Relaxed structures: Cd4ZnSeS4

A uniaxial stress strained Cd4ZnSeS4 along [010]. Positive strain is tensile. Indices refer to the conventional cell of the ordered crystal (Cm). The atoms and the rest of the lattice relaxed, so that the only stress is the imposed one.

Cd4ZnSeS4 (Cm), relaxed in BLYP (SIESTA):
{"group": "Cm", "cell": {"a": 13.965, "b": 4.197, "c": 10.352, "beta": 119.4}, "sites": [["Cd", "2a", 0.0036, 0, 0.001], ["Cd", "2a", 0.0888, 0.5, 0.3845], ["Cd", "2a", 0.2049, 0, 0.8205], ["Cd", "2a", 0.4023, 0, 0.5897], ["S", "2a", 0.1115, 0.5, 0.1496], ["S", "2a", 0.3076, 0.5, 0.9744], ["S", "2a", 0.3851, 0, 0.3274], ["S", "2a", 0.4995, 0.5, 0.7478], ["Se", "2a", 0.1978, 0, 0.5547], ["Zn", "2a", 0.299, 0.5, 0.2003]]}

Cd4ZnSeS4 (Cm), -2.4% uniaxial strain along [010], relaxed in PBEsol (GPAW):
{"group": "Cm", "cell": {"a": 13.56, "b": 3.969, "c": 10.079, "beta": 118.55}, "sites": [["Cd", "2a", 0.0987, 0.5, 0.4119], ["Cd", "2a", 0.296, 0.5, 0.1814], ["Cd", "2a", 0.4122, 0, 0.6175], ["Cd", "2a", 0.4979, 0.5, 0.0006], ["S", "2a", 0.1137, 0.5, 0.6707], ["S", "2a", 0.1917, 0, 0.0245], ["S", "2a", 0.3877, 0, 0.8493], ["S", "2a", 0.4996, 0.5, 0.2506], ["Se", "2a", 0.3013, 0.5, 0.4437], ["Zn", "2a", 0.2012, 0, 0.7997]]}

Cd4ZnSeS4 (Cm), -2.4% uniaxial strain along [010], relaxed in BLYP (SIESTA):
{"group": "Cm", "cell": {"a": 13.995, "b": 4.096, "c": 10.406, "beta": 118.58}, "sites": [["Cd", "2a", 0.0986, 0.5, 0.4115], ["Cd", "2a", 0.2963, 0.5, 0.1813], ["Cd", "2a", 0.4118, 0, 0.6171], ["Cd", "2a", 0.4975, 0.5, 0.0003], ["S", "2a", 0.1138, 0.5, 0.671], ["S", "2a", 0.1919, 0, 0.0246], ["S", "2a", 0.3875, 0, 0.8492], ["S", "2a", 0.4998, 0.5, 0.2507], ["Se", "2a", 0.3015, 0.5, 0.4441], ["Zn", "2a", 0.2013, 0, 0.8002]]}

Cd4ZnSeS4 (Cm), -1.2% uniaxial strain along [010], relaxed in PBEsol (GPAW):
{"group": "Cm", "cell": {"a": 13.542, "b": 4.018, "c": 10.052, "beta": 118.96}, "sites": [["Cd", "2a", 0.0981, 0.5, 0.4111], ["Cd", "2a", 0.2953, 0.5, 0.1805], ["Cd", "2a", 0.4119, 0, 0.6167], ["Cd", "2a", 0.4973, 0.5, 0.9998], ["S", "2a", 0, 0, 0.2514], ["S", "2a", 0.1144, 0.5, 0.6717], ["S", "2a", 0.192, 0, 0.0251], ["S", "2a", 0.3883, 0, 0.85], ["Se", "2a", 0.3017, 0.5, 0.4444], ["Zn", "2a", 0.2011, 0, 0.7994]]}

Cd4ZnSeS4 (Cm), -1.2% uniaxial strain along [010], relaxed in BLYP (SIESTA):
{"group": "Cm", "cell": {"a": 13.98, "b": 4.146, "c": 10.379, "beta": 118.98}, "sites": [["Cd", "2a", 0.0981, 0.5, 0.4109], ["Cd", "2a", 0.2957, 0.5, 0.1804], ["Cd", "2a", 0.4115, 0, 0.6163], ["Cd", "2a", 0.4969, 0.5, 0.9996], ["S", "2a", 0.0002, 0, 0.2515], ["S", "2a", 0.1144, 0.5, 0.6718], ["S", "2a", 0.1922, 0, 0.0251], ["S", "2a", 0.388, 0, 0.8498], ["Se", "2a", 0.3018, 0.5, 0.4447], ["Zn", "2a", 0.2012, 0, 0.7999]]}

Cd4ZnSeS4 (Cm), +1.2% uniaxial strain along [010], relaxed in PBEsol (GPAW):
{"group": "Cm", "cell": {"a": 13.509, "b": 4.115, "c": 9.998, "beta": 119.84}, "sites": [["Cd", "2a", 0.097, 0.5, 0.4096], ["Cd", "2a", 0.2939, 0.5, 0.1786], ["Cd", "2a", 0.4113, 0, 0.615], ["Cd", "2a", 0.496, 0.5, 0.9982], ["S", "2a", 0.0009, 0, 0.253], ["S", "2a", 0.1157, 0.5, 0.6735], ["S", "2a", 0.1926, 0, 0.0263], ["S", "2a", 0.3894, 0, 0.8512], ["Se", "2a", 0.3025, 0.5, 0.4458], ["Zn", "2a", 0.2008, 0, 0.7988]]}

Cd4ZnSeS4 (Cm), +1.2% uniaxial strain along [010], relaxed in BLYP (SIESTA):
{"group": "Cm", "cell": {"a": 13.952, "b": 4.247, "c": 10.326, "beta": 119.84}, "sites": [["Cd", "2a", 0.0972, 0.5, 0.4097], ["Cd", "2a", 0.2945, 0.5, 0.1787], ["Cd", "2a", 0.4109, 0, 0.6147], ["Cd", "2a", 0.4958, 0.5, 0.9983], ["S", "2a", 0.0009, 0, 0.2528], ["S", "2a", 0.1154, 0.5, 0.6733], ["S", "2a", 0.1927, 0, 0.0261], ["S", "2a", 0.389, 0, 0.8509], ["Se", "2a", 0.3026, 0.5, 0.4459], ["Zn", "2a", 0.201, 0, 0.7996]]}

Cd4ZnSeS4 (Cm), +2.4% uniaxial strain along [010], relaxed in PBEsol (GPAW):
{"group": "Cm", "cell": {"a": 13.494, "b": 4.164, "c": 9.971, "beta": 120.32}, "sites": [["Cd", "2a", 0.0047, 0, 0.0026], ["Cd", "2a", 0.0891, 0.5, 0.3858], ["Cd", "2a", 0.2068, 0, 0.8223], ["Cd", "2a", 0.4036, 0, 0.5911], ["S", "2a", 0.11, 0.5, 0.1481], ["S", "2a", 0.3071, 0.5, 0.9732], ["S", "2a", 0.3836, 0, 0.3256], ["S", "2a", 0.4987, 0.5, 0.7463], ["Se", "2a", 0.1971, 0, 0.5535], ["Zn", "2a", 0.2993, 0.5, 0.2014]]}

Cd4ZnSeS4 (Cm), +2.4% uniaxial strain along [010], relaxed in BLYP (SIESTA):
{"group": "Cm", "cell": {"a": 13.939, "b": 4.298, "c": 10.302, "beta": 120.3}, "sites": [["Cd", "2a", 0.0967, 0.5, 0.4091], ["Cd", "2a", 0.2939, 0.5, 0.1779], ["Cd", "2a", 0.4106, 0, 0.6139], ["Cd", "2a", 0.4953, 0.5, 0.9976], ["S", "2a", 0.0012, 0, 0.2534], ["S", "2a", 0.1159, 0.5, 0.6739], ["S", "2a", 0.1929, 0, 0.0266], ["S", "2a", 0.3895, 0, 0.8514], ["Se", "2a", 0.3029, 0.5, 0.4465], ["Zn", "2a", 0.2011, 0, 0.7995]]}

Cd4ZnSeS4 (Cm), +2.4% uniaxial strain along [010], other dimensions held, relaxed in PBEsol (GPAW):
{"group": "Cm", "cell": {"a": 13.525, "b": 4.164, "c": 10.025, "beta": 119.39}, "sites": [["Cd", "2a", 0.0048, 0, 0.0028], ["Cd", "2a", 0.0893, 0.5, 0.3863], ["Cd", "2a", 0.2064, 0, 0.8217], ["Cd", "2a", 0.4037, 0, 0.5915], ["S", "2a", 0.11, 0.5, 0.1482], ["S", "2a", 0.3067, 0.5, 0.9725], ["S", "2a", 0.384, 0, 0.3262], ["S", "2a", 0.4989, 0.5, 0.7467], ["Se", "2a", 0.197, 0, 0.5532], ["Zn", "2a", 0.2992, 0.5, 0.201]]}

Cd4ZnSeS4 (Cm), +2.4% uniaxial strain along [010], other dimensions held, relaxed in BLYP (SIESTA):
{"group": "Cm", "cell": {"a": 13.966, "b": 4.298, "c": 10.352, "beta": 119.41}, "sites": [["Cd", "2a", 0.0966, 0.5, 0.4085], ["Cd", "2a", 0.2943, 0.5, 0.1788], ["Cd", "2a", 0.4105, 0, 0.6137], ["Cd", "2a", 0.4951, 0.5, 0.9972], ["S", "2a", 0.0011, 0, 0.253], ["S", "2a", 0.1156, 0.5, 0.6734], ["S", "2a", 0.1933, 0, 0.0273], ["S", "2a", 0.3894, 0, 0.8513], ["Se", "2a", 0.303, 0.5, 0.4469], ["Zn", "2a", 0.2011, 0, 0.8]]}
